Relaxed structures: Na3PS4

In Na3PS4, a fraction x of the P atoms was replaced by As. Every composition used one cell of 16 atoms with 2 of these sites, and the atoms and the lattice relaxed.

Na3PS4 (P-421c), relaxed in PBEsol (VASP):
{"group": "P-42_1c", "cell": {"a": 6.887, "c": 7.018}, "sites": [["Na", "2a", 0, 0, 0], ["Na", "4d", 0, 0.5, 0.4259], ["P", "2b", 0, 0, 0.5], ["S", "8e", 0.1541, 0.1908, 0.6679]]}

Na3PS4 (P-421c), relaxed in revTPSS (VASP):
{"group": "P-42_1c", "cell": {"a": 6.924, "c": 7.182}, "sites": [["Na", "2a", 0, 0, 0], ["Na", "4d", 0, 0.5, 0.3978], ["P", "2b", 0, 0, 0.5], ["S", "8e", 0.1507, 0.1934, 0.6631]]}

Na3PS4 (P-421c), relaxed in PBE+D3 (SIESTA):
{"group": "P-42_1c", "cell": {"a": 6.944, "c": 6.969}, "sites": [["Na", "2a", 0, 0, 0], ["Na", "4d", 0, 0.5, 0.4527], ["P", "2b", 0, 0, 0.5], ["S", "8e", 0.1623, 0.1853, 0.6727]]}

Na6AsPS8 (P-4), relaxed in PBE+D3 (SIESTA):
{"group": "P-4", "cell": {"a": 7.001, "c": 7.01}, "sites": [["As", "1b", 0, 0, 0.5], ["Na", "1a", 0, 0, 0], ["Na", "1d", 0.5, 0.5, 0.5], ["Na", "2g", 0, 0.5, 0.4682], ["Na", "2g", 0, 0.5, 0.9683], ["P", "1c", 0.5, 0.5, 0], ["S", "4h", 0.1764, 0.1922, 0.6837], ["S", "4h", 0.3201, 0.3347, 0.1721]]}

Na3AsS4 (P-421c), relaxed in PBEsol (VASP):
{"group": "P-42_1c", "cell": {"a": 6.968, "c": 7.059}, "sites": [["As", "2b", 0, 0, 0.5], ["Na", "2a", 0, 0, 0], ["Na", "4d", 0, 0.5, 0.4393], ["S", "8e", 0.1656, 0.1972, 0.6776]]}

Na3AsS4 (P-421c), relaxed in PBE+D3 (SIESTA):
{"group": "P-42_1c", "cell": {"a": 7.054, "c": 7.055}, "sites": [["As", "2b", 0, 0, 0.5], ["Na", "2a", 0, 0, 0], ["Na", "4d", 0, 0.5, 0.4921], ["S", "8e", 0.1812, 0.185, 0.683]]}
